Computed properties of Ti4Ta4W3 (C2/m)

The starting structure is a calculated one from the Alexandria database (agm005702945).

We optimised the atoms and lattice with plane-wave r2SCAN in our DFT code, keeping the symmetry. We then ran the hybrid HSE06 (our DFT code) on the result. For comparison we relaxed it with PBEsol (our DFT code) and the machine-learned potential MACE-MPA-0.

Computing times, on virtual CPUs of a shared Intel Xeon server
Method | k-points | One run
r2SCAN (our DFT code) | 11×6×6 | 2.6 min on 4 CPUs
r2SCAN (VASP) | 11×6×6 | not given
PBEsol (our DFT code) | 11×6×6 | 84 s on 4 CPUs
r2SCAN+SOC (our DFT code) | 11×6×6 | 3.9 min on 6 CPUs
HSE06 (our DFT code) | 10×6×6 | 4.1 min on 12 CPUs
MACE-MPA-0 | n/a | under 1 s on 1 CPU
PBEsol+DMFT (w2dynamics) | 12×8×8 | not given
One run is the wall time to compute the 11-atom cell from scratch, at fixed geometry with those k-points, plus any analysis of its bands, orbitals and charges, which differs between methods. DMFT's k-points and times are for primitive cells, which can have fewer atoms, and one run covers its bands and all the iterations of its loop.

HSE06 tends to make a metal's bands too wide and its moments too large, so a GGA is often nearer to measurement. The density of states is a broadened average over interpolated bands, and can be 20% or more from the value at the Fermi level itself.

The crystal is monoclinic, C2/m (No. 12), with a = 29.114 Å, b = 4.545 Å, c = 2.829 Å, β = 95.2°. Its sites are Ti 4i (0.0911, 0, 0.784), 4i (0.2747, 0, 0.057); Ta 4i (0.1812, 0, 0.460), 4i (0.5460, 0, 0.351); W 2a (0, 0, 0), 4i (0.6355, 0, 0.136).

Property | Method and value
Formation energy (eV/atom) | r2SCAN gives −0.012, PBEsol gives −0.017, MACE-MPA-0 gives −0.016
Volume per atom (Å³) | r2SCAN gives 16.95, PBEsol gives 16.56, MACE-MPA-0 gives 17.03
Bulk modulus (GPa) | PBEsol gives 194, MACE-MPA-0 gives 173
Density of states within 0.4 eV of E_F (states/eV per atom) | r2SCAN gives 1.04, HSE06 gives 0.76, PBEsol gives 1.14
Shear modulus (GPa) | PBEsol gives 69, MACE-MPA-0 gives 52
Debye temperature from elasticity (K) | PBEsol gives 297, MACE-MPA-0 gives 260
Highest phonon at Γ (cm⁻¹) | PBEsol gives 237, MACE-MPA-0 gives 212

It has no band gap in r2SCAN, and the states at the Fermi level are mainly Ti d and Ta d. It has none in HSE06 either. Dynamical mean-field theory (PBEsol+DMFT in w2dynamics; U = 3.7 eV and J = 0.57 eV on Ti d) describes the paramagnet at 600 K. Such results depend on U and J. The paramagnet is a Fermi liquid. It has a mass enhancement of 1.1 and no large unscreened d moment.

At 0 K, PBEsol finds no imaginary vibration at the zone centre.